Relaxed structures: Sr2PrSbO6

The amount of Rb in Sr2PrSbO6 was varied, by putting it in place of one Sr atom in cells of 40 and 20 atoms. In each cell the atoms and the lattice relaxed.

Sr2PrSbO6 (P21/c), spin-polarized, relaxed in r2SCAN (VASP):
{"group": "P2_1/c", "cell": {"a": 5.874, "b": 6.01, "c": 10.21, "beta": 124.78}, "sites": [["O", "4e", 0.1831, 0.5325, 0.771], ["O", "4e", 0.2698, 0.1896, 0.5428], ["O", "4e", 0.366, 0.7286, 0.5514], ["Pr", "2a", 0, 0, 0], ["Sb", "2d", 0.5, 0, 0.5], ["Sr", "4e", 0.2603, 0.5423, 0.2493]]}

Sr2PrSbO6 (P21/c), spin-polarized, relaxed in HSE06 (our DFT code):
{"group": "P2_1/c", "cell": {"a": 5.858, "b": 6.0, "c": 10.186, "beta": 124.77}, "sites": [["O", "4e", 0.1824, 0.5336, 0.7714], ["O", "4e", 0.2704, 0.1889, 0.5432], ["O", "4e", 0.3671, 0.7288, 0.552], ["Pr", "2a", 0, 0, 0], ["Sb", "2d", 0.5, 0, 0.5], ["Sr", "4e", 0.2604, 0.5422, 0.2491]]}

Rb substituting for Sr in Sr2PrSbO6 (P21/c), 25% Rb, spin-polarized, relaxed in PBEsol (our DFT code):
20
Lattice="5.8873 0.0108 -0.0068 0.011 5.9289 0.0205 0.062 0.0286 8.338" pbc="T T T"
Pr 5.891 5.901 0.046
O 1.418 1.679 0.098
O 1.86 4.638 0.288
O 3.207 2.774 1.929
Sr 2.889 0.22 2.071
Rb 0.055 3.051 2.097
O 5.454 0.034 2.251
O 1.673 4.799 3.904
O 1.315 1.554 4.046
Pr 2.986 3.005 4.149
Sb 0.047 5.937 4.229
O 4.391 1.28 4.575
O 4.722 4.394 4.576
O 0.458 0.049 6.177
Sr 5.902 2.775 6.253
O 2.54 3.174 6.345
Sr 3.005 5.799 6.28
O 4.213 1.415 7.94
O 4.573 4.204 7.964
Sb 3.003 2.999 8.298

Rb substituting for Sr in Sr2PrSbO6 (P21/c), 25% Rb, spin-polarized, relaxed in r2SCAN (VASP):
20
Lattice="5.9231 0.0071 -0.0039 0.0073 5.9479 0.0166 0.0665 0.023 8.3684" pbc="T T T"
Pr 5.921 5.919 0.047
O 1.445 1.684 0.077
O 1.855 4.619 0.267
O 3.207 2.793 1.921
Sr 2.911 0.195 2.077
Rb 0.05 3.046 2.105
O 5.511 0.032 2.279
O 1.649 4.8 3.934
O 1.332 1.525 4.07
Pr 3.007 3.01 4.157
Sb 0.047 5.955 4.244
O 4.45 1.281 4.58
O 4.747 4.428 4.579
O 0.443 0.031 6.188
Sr 5.945 2.808 6.277
Sr 3.015 5.835 6.298
O 2.592 3.164 6.375
O 4.241 1.438 7.989
O 4.579 4.217 8.022
Sb 3.022 3.001 8.325
